Relaxed structures: IrCo3

Superlattices of IrCo3 and IrNi3 were built with (100) interfaces. Each has n planes of Co and then n of Ni, and n was varied. Indices refer to the conventional cell of the ordered crystal (Imm2). On the hexagonal axes of the simpler crystal in which Co and Ir aren't told apart, (100) is of the type {11-20}. Each stands free: its atoms and lattice relaxed, so the two kinds of layer share one in-plane lattice. The two pure crystals are given unstrained, in the same structure.

IrCo3 (Imm2), spin-polarized, relaxed in r2SCAN:
{"group": "Imm2", "cell": {"a": 2.609, "b": 8.205, "c": 4.398}, "sites": [["Co", "2a", 0, 0, 0.997], ["Co", "4d", 0, 0.2551, 0.3413], ["Ir", "2b", 0, 0.5, 0.9925]]}

Ir2Co3Ni3 (Pmm2), 1 + 1 superlattice, spin-polarized, relaxed in PBEsol:
{"group": "Pmm2", "cell": {"a": 2.569, "b": 8.168, "c": 4.394}, "sites": [["Co", "1d", 0.5, 0.5, 0.4982], ["Co", "2h", 0.5, 0.25, 0.1671], ["Ir", "1b", 0, 0.5, 0.9999], ["Ir", "1c", 0.5, 0, 0.4993], ["Ni", "1a", 0, 0, 0.9953], ["Ni", "2g", 0, 0.2519, 0.6645]]}

Ir2Co3Ni3 (Pmn21), 2 + 2 superlattice, spin-polarized, relaxed in PBEsol:
{"group": "Pmn2_1", "cell": {"a": 8.159, "b": 5.15, "c": 4.383}, "sites": [["Co", "2a", 0, 0.3764, 0.0001], ["Co", "4b", 0.2494, 0.6222, 0.1629], ["Ir", "2a", 0, 0.1251, 0.5029], ["Ir", "2a", 0, 0.6269, 0.502], ["Ni", "2a", 0, 0.875, 0.9993], ["Ni", "4b", 0.2477, 0.1259, 0.1628]]}

IrNi3 (Imm2), spin-polarized, relaxed in PBEsol:
{"group": "Imm2", "cell": {"a": 2.576, "b": 8.193, "c": 4.357}, "sites": [["Ir", "2b", 0, 0.5, 0.9964], ["Ni", "2a", 0, 0, 0.999], ["Ni", "4d", 0, 0.251, 0.3384]]}
